Relaxed structures: MgSnAs2

One point defect at a time was put into MgSnAs2: Mg vacancy; As vacancy (next to 3 Mg and 1 Sn); H interstitial. The perfect cell has 28 atoms. Its lattice was held, and the atoms relaxed.

A neutral Mg vacancy in MgSnAs2 (R3m), 28-atom cell, relaxed in PBE (VASP):
{"group": "R3", "cell": {"a": 11.486, "c": 21.068}, "sites": [["As", "3a", 0, 0, 0.3686], ["As", "3a", 0, 0, 0.8863], ["As", "9b", 0.0355, 0.8429, 0.0351], ["As", "9b", 0.0468, 0.807, 0.5445], ["As", "9b", 0.1415, 0.4265, 0.8799], ["As", "9b", 0.147, 0.4228, 0.3689], ["Mg", "9b", 0.0597, 0.8092, 0.6759], ["Mg", "9b", 0.1448, 0.4156, 0.011], ["Sn", "3a", 0, 0, 0.4919], ["Sn", "9b", 0.0461, 0.8125, 0.1572], ["Sn", "9b", 0.1476, 0.4342, 0.4921]]}

A neutral As vacancy (next to 3 Mg and 1 Sn) in MgSnAs2 (R3m), 28-atom cell, relaxed in PBE (VASP):
{"group": "R3", "cell": {"a": 11.486, "c": 21.068}, "sites": [["As", "3a", 0, 0, 0.4529], ["As", "9b", 0.0437, 0.8042, 0.6097], ["As", "9b", 0.0445, 0.8216, 0.1157], ["As", "9b", 0.1452, 0.4309, 0.45], ["As", "9b", 0.1486, 0.4246, 0.9447], ["Mg", "3a", 0, 0, 0.5832], ["Mg", "9b", 0.0554, 0.8186, 0.2459], ["Mg", "9b", 0.1287, 0.4098, 0.5769], ["Sn", "3a", 0, 0, 0.0425], ["Sn", "9b", 0.0491, 0.8049, 0.7328], ["Sn", "9b", 0.1447, 0.4253, 0.0678]]}

A neutral H interstitial in MgSnAs2 (R3m), 28-atom cell, relaxed in PBE (VASP):
29
Lattice="2.1707 -6.2662 7.0225 -4.3414 -5.013 -7.0225 6.5121 -1.2532 -7.0225" pbc="T T T"
As 2.211 -8.795 -9.61
As -0.01 -5.046 -9.554
As 4.409 -5.025 -9.57
Mg 2.046 -8.701 -6.895
Mg -4.119 -5 -6.948
Mg 0.089 -5.086 -6.822
Mg 4.437 -4.896 -6.84
As -2.071 -6.32 -6.263
As 2.309 -6.232 -6.298
As 4.508 -2.374 -6.29
H 4.984 -8.674 -6.157
As 4.179 -10.017 -6.134
Sn 0.044 -10.043 -3.742
Sn -2.147 -6.266 -3.687
Sn 2.221 -6.252 -3.719
Sn 6.553 -6.287 -3.709
Sn 0.057 -2.518 -3.678
Sn 4.406 -2.503 -3.708
Sn 4.347 -10.028 -3.494
As 0.043 -7.537 -2.644
As 2.234 -3.759 -2.579
As 4.374 -7.481 -2.542
Mg 0.291 -7.53 0.008
Mg 4.42 -7.55 0.189
Mg 2.147 -3.803 0.169
As -0.016 -5.08 0.726
As 4.32 -5.048 0.707
As 2.285 -8.861 0.768
As 2.228 -6.262 4.411
